RuCoAg2 (P-3m1)

The starting structure is that of Co (P6_3/mmc), with 1/2 of the Co replaced by Ag and 1/4 of the Co replaced by Ru in one ordered arrangement.

We optimised the atoms and lattice with plane-wave r2SCAN in VASP, keeping the symmetry. We then ran PBEsol+SOC (VASP) on the result. For comparison we relaxed it with PBEsol (VASP) and the machine-learned potential SevenNet-l3i5.

Computing times, on virtual CPUs of a shared Intel Xeon server
Method | k-points | One run
r2SCAN (VASP) | 17×17×2 | not given
PBEsol (VASP) | 17×17×2 | not given
PBEsol+SOC (VASP) | 17×17×2 | not given
rSCAN (VASP) | 17×17×2 | not given
MS-PBEl (VASP) | 17×17×2 | not given
SevenNet-l3i5 | n/a | under 1 s on 1 CPU
PBEsol+DMFT (w2dynamics) | 20×20×2 | 12 min on 8 CPUs
One run is the wall time to compute the 8-atom cell from scratch, at fixed geometry with those k-points, plus any analysis of its bands, orbitals and charges, which differs between methods. DMFT's k-points and times are for primitive cells, which can have fewer atoms, and one run covers its bands and all the iterations of its loop.

r2SCAN tends to overstate a metal's moments. The density of states is a broadened average over interpolated bands, and can be 20% or more from the value at the Fermi level itself. Bulk RuCoAg2 was computed with parallel spins. At its relaxed geometry under PBEsol, one antiparallel start ends about 280 meV per magnetic atom higher, and no other order was tried. That test may not hold for r2SCAN, which finds much larger moments.

The crystal is trigonal (P-3m1). Its primitive cell in POSCAR format:
RuCoAg2
1.0
2.7304 0 0
-1.3652 2.3646 0
0 0 18.4719
Co Ru Ag
2 2 4
Direct
0.3333 0.6667 0.952
0.6667 0.3333 0.048
0.6667 0.3333 0.302
0.3333 0.6667 0.698
0.3333 0.6667 0.1711
0.3333 0.6667 0.4326
0.6667 0.3333 0.5674
0.6667 0.3333 0.8289

At 0 K, SevenNet-l3i5 finds no imaginary vibration at the zone centre. In r2SCAN it is unstable against its elements.

Method | Formation energy (eV/atom) | Bulk modulus (GPa) | Density of states within 0.4 eV of E_F (states/eV per atom)
r2SCAN | 0.399 | n/a | 0.70
PBEsol | 0.423 | n/a | 0.99
PBEsol+SOC | n/a | n/a | 1.02
SevenNet-l3i5 | 0.379 | 148 | n/a